Relaxed structures: RhIn

In RhIn, every In atom was replaced by Mg, Al or Y. Each began in the structure of RhIn, and the atoms and the lattice relaxed within its symmetry.

RhIn (Pm-3m), relaxed in SCAN (GPAW):
{"group": "Pm-3m", "cell": {"a": 3.198}, "sites": [["In", "1a", 0, 0, 0], ["Rh", "1b", 0.5, 0.5, 0.5]]}

RhMg (Pm-3m), relaxed in SCAN (GPAW):
{"group": "Pm-3m", "cell": {"a": 3.082}, "sites": [["Mg", "1a", 0, 0, 0], ["Rh", "1b", 0.5, 0.5, 0.5]]}

RhMg (Pm-3m), relaxed in optB88-vdW (CP2K):
{"group": "Pm-3m", "cell": {"a": 3.129}, "sites": [["Mg", "1a", 0, 0, 0], ["Rh", "1b", 0.5, 0.5, 0.5]]}

RhY (Pm-3m), held on the lattice of RhIn, relaxed in PBEsol (VASP):
{"group": "Pm-3m", "cell": {"a": 3.19}, "sites": [["Rh", "1b", 0.5, 0.5, 0.5], ["Y", "1a", 0, 0, 0]]}

RhY (Pm-3m), held on the lattice of RhIn, relaxed in LDA (Quantum ESPRESSO):
{"group": "Pm-3m", "cell": {"a": 3.158}, "sites": [["Rh", "1b", 0.5, 0.5, 0.5], ["Y", "1a", 0, 0, 0]]}

RhY (Pm-3m), held on the lattice of RhIn, relaxed in SCAN (GPAW):
{"group": "Pm-3m", "cell": {"a": 3.198}, "sites": [["Rh", "1b", 0.5, 0.5, 0.5], ["Y", "1a", 0, 0, 0]]}

RhY (Pm-3m), held on the lattice of RhIn, relaxed in optB88-vdW (CP2K):
{"group": "Pm-3m", "cell": {"a": 3.253}, "sites": [["Rh", "1b", 0.5, 0.5, 0.5], ["Y", "1a", 0, 0, 0]]}
